Relaxed structures: CaPtGa

Films of CaPtGa with (010) faces were cut to different thicknesses. Each has the bulk's composition, and bare surfaces. The in-plane lattice was held at the bulk's, and all atoms relaxed.

CaPtGa (Pnma), relaxed in r2SCAN:
{"group": "Pnma", "cell": {"a": 7.094, "b": 4.419, "c": 7.58}, "sites": [["Ca", "4c", 0.0137, 0.25, 0.3134], ["Ga", "4c", 0.1611, 0.25, 0.9263], ["Pt", "4c", 0.2075, 0.75, 0.1068]]}

CaPtGa (Pnma), relaxed in PBEsol:
{"group": "Pnma", "cell": {"a": 7.024, "b": 4.39, "c": 7.553}, "sites": [["Ca", "4c", 0.0138, 0.25, 0.3136], ["Ga", "4c", 0.1613, 0.25, 0.9269], ["Pt", "4c", 0.2083, 0.75, 0.1074]]}

The (010) surface of CaPtGa (Pnma), 4.4 Å film, relaxed in r2SCAN:
12
Lattice="7.5787 0 0 0 7.0935 0 0 0 15.195" pbc="T T F"
Ca 2.713 0.147 6.311
Ca 1.076 3.694 6.311
Ga 6.294 1.068 6.407
Ga 5.074 4.615 6.407
Pt 4.395 2.334 7.185
Pt 6.974 5.881 7.185
Pt 0.605 1.212 8.01
Pt 3.184 4.759 8.01
Ga 2.505 2.478 8.788
Ga 1.285 6.025 8.788
Ca 6.503 3.399 8.884
Ca 4.865 6.946 8.884

The (010) surface of CaPtGa (Pnma), 4.4 Å film, relaxed in PBEsol:
12
Lattice="7.5532 0 0 0 7.0237 0 0 0 15.195" pbc="T T F"
Ca 2.654 0.103 6.341
Ca 1.123 3.615 6.341
Ga 6.234 1.054 6.381
Ga 5.095 4.566 6.381
Pt 4.324 2.305 7.167
Pt 7.006 5.817 7.167
Pt 0.547 1.207 8.028
Pt 3.229 4.719 8.028
Ga 2.458 2.458 8.814
Ga 1.319 5.97 8.814
Ca 6.43 3.409 8.854
Ca 4.899 6.92 8.854

The (010) surface of CaPtGa (Pnma), 6.6 Å film, relaxed in r2SCAN:
18
Lattice="7.5787 0 0 0 7.0935 0 0 0 17.39" pbc="T T F"
Ca 2.503 0.148 6.518
Ca 1.287 3.694 6.518
Ga 7.019 1.023 6.58
Ga 4.349 4.569 6.58
Pt 4.723 2.08 6.678
Pt 6.645 5.627 6.678
Pt 0.926 1.538 8.695
Ga 3.256 2.495 8.695
Ca 6.236 3.418 8.695
Pt 2.863 5.085 8.695
Ga 0.533 6.042 8.695
Ca 5.132 6.964 8.695
Pt 4.723 2.08 10.712
Pt 6.645 5.627 10.712
Ga 7.019 1.023 10.81
Ga 4.349 4.569 10.81
Ca 2.503 0.148 10.872
Ca 1.287 3.694 10.872

The (010) surface of CaPtGa (Pnma), 6.6 Å film, relaxed in PBEsol:
18
Lattice="7.5532 0 0 0 7.0237 0 0 0 17.39" pbc="T T F"
Ca 2.487 0.146 6.54
Ca 1.29 3.658 6.54
Ga 6.987 1.02 6.589
Ga 4.343 4.532 6.589
Pt 4.699 2.053 6.681
Pt 6.631 5.565 6.681
Pt 0.918 1.526 8.695
Ga 3.246 2.468 8.695
Ca 6.21 3.383 8.695
Pt 2.858 5.038 8.695
Ga 0.531 5.98 8.695
Ca 5.12 6.894 8.695
Pt 4.699 2.053 10.709
Pt 6.631 5.565 10.709
Ga 6.987 1.02 10.801
Ga 4.343 4.532 10.801
Ca 2.487 0.146 10.85
Ca 1.29 3.658 10.85

The (010) surface of CaPtGa (Pnma), 8.8 Å film, relaxed in r2SCAN:
24
Lattice="7.5787 0 0 0 7.0935 0 0 0 19.5849" pbc="T T F"
Ca 2.458 0.186 6.506
Ga 6.9 1.128 6.472
Ca 1.332 3.733 6.506
Ga 4.468 4.675 6.472
Pt 4.644 2.19 6.669
Pt 6.724 5.737 6.669
Pt 0.816 1.514 8.592
Pt 2.973 5.061 8.592
Ga 3.237 2.43 8.727
Ga 0.552 5.977 8.727
Ca 6.167 3.458 8.758
Ca 5.201 7.005 8.758
Ca 2.378 0.089 10.827
Ca 1.412 3.636 10.827
Ga 7.026 1.117 10.858
Ga 4.342 4.664 10.858
Pt 4.606 2.033 10.993
Pt 6.762 5.579 10.993
Pt 0.854 1.356 12.916
Pt 2.935 4.903 12.916
Ga 3.111 2.419 13.113
Ca 6.247 3.361 13.079
Ga 0.679 5.965 13.113
Ca 5.121 6.908 13.079

The (010) surface of CaPtGa (Pnma), 8.8 Å film, relaxed in PBEsol:
24
Lattice="7.5532 0 0 0 7.0237 0 0 0 19.5849" pbc="T T F"
Ca 2.435 0.173 6.534
Ga 6.874 1.119 6.494
Ca 1.342 3.685 6.534
Ga 4.456 4.631 6.494
Pt 4.614 2.151 6.683
Pt 6.716 5.663 6.683
Pt 0.813 1.5 8.606
Pt 2.963 5.012 8.606
Ga 3.226 2.401 8.745
Ga 0.55 5.913 8.745
Ca 6.148 3.422 8.754
Ca 5.182 6.933 8.754
Ca 2.372 0.09 10.831
Ga 7.003 1.11 10.84
Ca 1.405 3.602 10.831
Ga 4.327 4.622 10.84
Pt 4.59 2.011 10.979
Pt 6.74 5.523 10.979
Pt 0.837 1.36 12.902
Pt 2.939 4.872 12.902
Ga 3.098 2.393 13.091
Ca 6.211 3.338 13.051
Ga 0.679 5.905 13.091
Ca 5.119 6.85 13.051
